Relaxed structures: UWB4

Biaxial strain was applied to UWB4 in the (001) plane. Positive strain is tensile. Indices refer to the conventional cell of the ordered crystal (Cmmm). The atoms and the rest of the lattice relaxed, so that the only stress is the imposed one.

UWB4 (Cmmm), spin-polarized, relaxed in HSE06 (our DFT code) (doubtful):
{"group": "Cmmm", "cell": {"a": 7.333, "b": 9.403, "c": 3.679}, "sites": [["B", "4h", 0.1231, 0.5, 0.5], ["B", "4j", 0, 0.0925, 0.5], ["B", "8q", 0.2239, 0.1579, 0.5], ["U", "4i", 0, 0.3001, 0], ["W", "4g", 0.1769, 0, 0]]}

UWB4 (Cmmm), +1% biaxial strain in the (001) plane, spin-polarized, relaxed in PBEsol (our DFT code):
{"group": "Cmmm", "cell": {"a": 7.387, "b": 9.42, "c": 3.569}, "sites": [["B", "4h", 0.118, 0.5, 0.5], ["B", "4j", 0, 0.0938, 0.5], ["B", "8q", 0.2237, 0.1602, 0.5], ["U", "4i", 0, 0.3017, 0], ["W", "4g", 0.1808, 0, 0]]}

UWB4 (Cmmm), +1% biaxial strain in the (001) plane, spin-polarized, relaxed in r2SCAN (VASP) (doubtful):
{"group": "Cmmm", "cell": {"a": 7.433, "b": 9.523, "c": 3.636}, "sites": [["B", "4h", 0.1209, 0.5, 0.5], ["B", "4j", 0, 0.0933, 0.5], ["B", "8q", 0.2245, 0.1588, 0.5], ["U", "4i", 0, 0.3006, 0], ["W", "4g", 0.1777, 0, 0]]}

UWB4 (Cmmm), +1% biaxial strain in the (001) plane, spin-polarized, relaxed in HSE06 (our DFT code) (doubtful):
{"group": "Cmmm", "cell": {"a": 7.407, "b": 9.496, "c": 3.647}, "sites": [["B", "4h", 0.1225, 0.5, 0.5], ["B", "4j", 0, 0.0925, 0.5], ["B", "8q", 0.2238, 0.1582, 0.5], ["U", "4i", 0, 0.3005, 0], ["W", "4g", 0.1757, 0, 0]]}

UWB4 (Cmmm), +2% biaxial strain in the (001) plane, spin-polarized, relaxed in PBEsol (our DFT code):
{"group": "Cmmm", "cell": {"a": 7.46, "b": 9.513, "c": 3.532}, "sites": [["B", "4h", 0.1171, 0.5, 0.5], ["B", "4j", 0, 0.0939, 0.5], ["B", "8q", 0.2232, 0.1607, 0.5], ["U", "4i", 0, 0.302, 0], ["W", "4g", 0.1802, 0, 0]]}

UWB4 (Cmmm), +2% biaxial strain in the (001) plane, spin-polarized, relaxed in r2SCAN (VASP) (doubtful):
{"group": "Cmmm", "cell": {"a": 7.506, "b": 9.617, "c": 3.611}, "sites": [["B", "4h", 0.1208, 0.5, 0.5], ["B", "4j", 0, 0.0932, 0.5], ["B", "8q", 0.2243, 0.1589, 0.5], ["U", "4i", 0, 0.3006, 0], ["W", "4g", 0.1769, 0, 0]]}

UWB4 (Cmmm), +2% biaxial strain in the (001) plane, spin-polarized, relaxed in HSE06 (our DFT code) (doubtful):
{"group": "Cmmm", "cell": {"a": 7.48, "b": 9.59, "c": 3.624}, "sites": [["B", "4h", 0.1223, 0.5, 0.5], ["B", "4j", 0, 0.0924, 0.5], ["B", "8q", 0.2235, 0.1583, 0.5], ["U", "4i", 0, 0.3007, 0], ["W", "4g", 0.1748, 0, 0]]}

UWB4 (Cmmm), +3% biaxial strain in the (001) plane, spin-polarized, relaxed in PBEsol (our DFT code):
{"group": "Cmmm", "cell": {"a": 7.533, "b": 9.606, "c": 3.482}, "sites": [["B", "4h", 0.1158, 0.5, 0.5], ["B", "4j", 0, 0.0941, 0.5], ["B", "8q", 0.2228, 0.1614, 0.5], ["U", "4i", 0, 0.3021, 0], ["W", "4g", 0.1803, 0, 0]]}

UWB4 (Cmmm), +3% biaxial strain in the (001) plane, spin-polarized, relaxed in r2SCAN (VASP) (doubtful):
{"group": "Cmmm", "cell": {"a": 7.58, "b": 9.711, "c": 3.584}, "sites": [["B", "4h", 0.1207, 0.5, 0.5], ["B", "4j", 0, 0.0933, 0.5], ["B", "8q", 0.2242, 0.1589, 0.5], ["U", "4i", 0, 0.3007, 0], ["W", "4g", 0.1762, 0, 0]]}

UWB4 (Cmmm), +3% biaxial strain in the (001) plane, spin-polarized, relaxed in HSE06 (our DFT code) (doubtful):
{"group": "Cmmm", "cell": {"a": 7.554, "b": 9.684, "c": 3.6}, "sites": [["B", "4h", 0.122, 0.5, 0.5], ["B", "4j", 0, 0.0923, 0.5], ["B", "8q", 0.2232, 0.1584, 0.5], ["U", "4i", 0, 0.3009, 0], ["W", "4g", 0.174, 0, 0]]}

UWB4 (Cmmm), +3% biaxial strain in the (001) plane, other dimensions held, spin-polarized, relaxed in PBEsol (our DFT code):
{"group": "Cmmm", "cell": {"a": 7.533, "b": 9.606, "c": 3.605}, "sites": [["B", "4h", 0.1183, 0.5, 0.5], ["B", "4j", 0, 0.0934, 0.5], ["B", "8q", 0.2228, 0.1602, 0.5], ["U", "4i", 0, 0.302, 0], ["W", "4g", 0.1792, 0, 0]]}

UWB4 (Cmmm), +3% biaxial strain in the (001) plane, other dimensions held, spin-polarized, relaxed in r2SCAN (VASP) (doubtful):
{"group": "Cmmm", "cell": {"a": 7.58, "b": 9.711, "c": 3.662}, "sites": [["B", "4h", 0.122, 0.5, 0.5], ["B", "4j", 0, 0.0928, 0.5], ["B", "8q", 0.2238, 0.1584, 0.5], ["U", "4i", 0, 0.3004, 0], ["W", "4g", 0.1757, 0, 0]]}

UWB4 (Cmmm), +3% biaxial strain in the (001) plane, other dimensions held, spin-polarized, relaxed in HSE06 (our DFT code) (doubtful):
{"group": "Cmmm", "cell": {"a": 7.554, "b": 9.684, "c": 3.679}, "sites": [["B", "4h", 0.1238, 0.5, 0.5], ["B", "4j", 0, 0.0918, 0.5], ["B", "8q", 0.2229, 0.1577, 0.5], ["U", "4i", 0, 0.3005, 0], ["W", "4g", 0.1738, 0, 0]]}
